Cubic SnSrFeBiO6 from first principles

SnSrFeBiO6 was built from BaSrFeBiO6 (F-43m) by replacing Ba by Sn.

Structure relaxed by PBEsol in the program VASP. Relaxed separately: the machine-learned potential CHGNet 0.3.0.

Computing times, on virtual CPUs of a shared server
Method | k-points | One run
PBEsol (VASP) | 7×7×7 | 4.4 min on 1 CPU
CHGNet 0.3.0 | n/a | under 1 s on 1 CPU
One run is the wall time to compute the 10-atom cell from scratch, at fixed geometry with those k-points, plus any analysis of its bands, orbitals and charges, which differs between methods.

A machine-learned potential finds that this structure, once disturbed, distorts and gains at least 255 meV per atom. PBEsol often misses the gap of magnetic compounds like this one. Bulk SnSrFeBiO6 was computed with parallel spins. At its relaxed geometry under PBEsol, one antiparallel start ends about 50 meV per magnetic atom lower, so the moment, gap and stability given are not the ground state's.

data_SnSrFeBiO6
_symmetry_space_group_name_H-M 'F-43m'
_symmetry_Int_Tables_number 216
_cell_length_a 8.105
_cell_length_b 8.105
_cell_length_c 8.105
_cell_angle_alpha 90
_cell_angle_beta 90
_cell_angle_gamma 90
loop_
_atom_site_label
_atom_site_fract_x
_atom_site_fract_y
_atom_site_fract_z
O1 0 0 0.2711
Fe1 0 0 0.5
Sr1 0.25 0.25 0.25
Sn1 0.25 0.25 0.75
Bi1 0 0 0

Property | PBEsol | CHGNet 0.3.0
Formation energy (eV/atom) | −1.472 | n/a
Spin moment per atom (μB) | 0.29 | n/a
Volume per atom (Å³) | 13.31 | 13.85

It has no band gap in PBEsol, and the states at the Fermi level are mainly Fe d.

At 0 K, CHGNet 0.3.0 finds it unstable, with imaginary vibration at the zone centre (down to 220i cm⁻¹).